Relaxed structures: Hf5Fe4Zn

Films of Hf5Fe4Zn were cut with (110) or (101) faces. Each has the bulk's composition, and bare surfaces. Indices refer to the conventional cell of the ordered crystal (P4/mmm). On the cubic axes of the simpler crystal in which Fe and Zn aren't told apart, (110) is of the type {110} and (101) is of the type {510}. The in-plane lattice was held at the bulk's, and all atoms relaxed.

The (110) surface of Hf5Fe4Zn (P4/mmm), 8.8 Å film, relaxed in r2SCAN:
40
Lattice="15.982 0 0 0 4.4348 0 0 0 19.6009" pbc="T T F"
Hf 6.1 2.217 6.394
Hf 9.882 2.217 6.394
Zn 7.991 0 6.487
Hf 0 2.217 6.486
Hf 3.106 2.217 6.455
Hf 12.876 2.217 6.455
Fe 1.551 0 6.701
Fe 4.7 0 6.685
Fe 11.282 0 6.685
Fe 14.431 0 6.701
Zn 7.991 2.217 8.598
Hf 0 0 8.698
Hf 3.113 0 8.691
Hf 6.214 0 8.662
Hf 9.768 0 8.662
Hf 12.869 0 8.691
Fe 1.573 2.217 8.675
Fe 4.723 2.217 8.656
Fe 11.259 2.217 8.656
Fe 14.409 2.217 8.675
Fe 1.573 0 10.926
Fe 4.723 0 10.945
Fe 11.259 0 10.945
Fe 14.409 0 10.926
Hf 0 2.217 10.903
Hf 3.113 2.217 10.91
Hf 6.214 2.217 10.939
Hf 9.768 2.217 10.939
Hf 12.869 2.217 10.91
Zn 7.991 0 11.003
Fe 1.551 2.217 12.9
Fe 4.7 2.217 12.916
Fe 11.282 2.217 12.916
Fe 14.431 2.217 12.9
Hf 0 0 13.115
Hf 3.106 0 13.146
Hf 12.876 0 13.146
Zn 7.991 2.217 13.114
Hf 6.1 0 13.207
Hf 9.882 0 13.207

The (101) surface of Hf5Fe4Zn (P4/mmm), 12.2 Å film, relaxed in r2SCAN:
40
Lattice="16.2867 0 0 0 3.1359 0 0 0 24.6181" pbc="T T F"
Hf 9.569 0 6.691
Fe 1.25 1.568 6.79
Zn 7.253 1.568 7.129
Hf 12.634 0 7.244
Fe 4.397 1.568 7.379
Hf 15.794 0 7.65
Hf 2.542 0 8.291
Fe 10.838 1.568 8.32
Hf 5.613 0 8.824
Fe 13.815 1.568 8.899
Hf 8.875 0 9.515
Fe 0.611 1.568 9.546
Hf 11.99 0 10.232
Fe 3.749 1.568 10.208
Hf 15.076 0 10.754
Zn 6.901 1.568 10.822
Hf 1.855 0 11.342
Fe 10.169 1.568 11.389
Hf 4.887 0 11.977
Fe 13.254 1.568 12.026
Hf 8.384 0 12.642
Fe 0.017 1.568 12.592
Fe 3.103 1.568 13.229
Hf 11.417 0 13.276
Zn 6.37 1.568 13.796
Hf 14.483 0 13.864
Hf 1.281 0 14.386
Fe 9.523 1.568 14.41
Hf 4.397 0 15.103
Fe 12.661 1.568 15.072
Fe 15.744 1.568 15.719
Hf 7.658 0 15.795
Hf 10.73 0 16.327
Fe 2.434 1.568 16.298
Hf 13.764 0 16.968
Fe 8.875 1.568 17.239
Hf 0.638 0 17.374
Zn 6.018 1.568 17.489
Fe 12.022 1.568 17.828
Hf 3.703 0 17.927

The (101) surface of Hf5Fe4Zn (P4/mmm), 12.2 Å film, relaxed in PBEsol:
40
Lattice="16.1713 0 0 0 3.1117 0 0 0 24.6181" pbc="T T F"
Hf 9.518 0 6.738
Fe 1.222 1.556 6.875
Zn 7.161 1.556 7.134
Hf 12.539 0 7.272
Fe 4.376 1.556 7.454
Hf 15.662 0 7.691
Hf 2.522 0 8.343
Fe 10.746 1.556 8.335
Hf 5.588 0 8.868
Fe 13.71 1.556 8.91
Hf 8.822 0 9.532
Fe 0.599 1.556 9.574
Hf 11.904 0 10.242
Fe 3.718 1.556 10.23
Hf 14.963 0 10.765
Zn 6.866 1.556 10.858
Hf 1.827 0 11.354
Fe 10.098 1.556 11.389
Hf 4.832 0 11.968
Fe 13.163 1.556 12.024
Hf 8.346 0 12.65
Fe 0.015 1.556 12.594
Fe 3.079 1.556 13.229
Hf 11.35 0 13.264
Zn 6.312 1.556 13.76
Hf 14.386 0 13.853
Hf 1.274 0 14.376
Fe 9.459 1.556 14.388
Fe 12.579 1.556 15.044
Hf 4.355 0 15.086
Fe 15.639 1.556 15.708
Hf 7.59 0 15.751
Hf 10.656 0 16.275
Fe 2.432 1.556 16.283
Hf 13.687 0 16.927
Fe 8.802 1.556 17.164
Hf 0.639 0 17.346
Zn 6.017 1.556 17.484
Fe 11.956 1.556 17.743
Hf 3.66 0 17.88
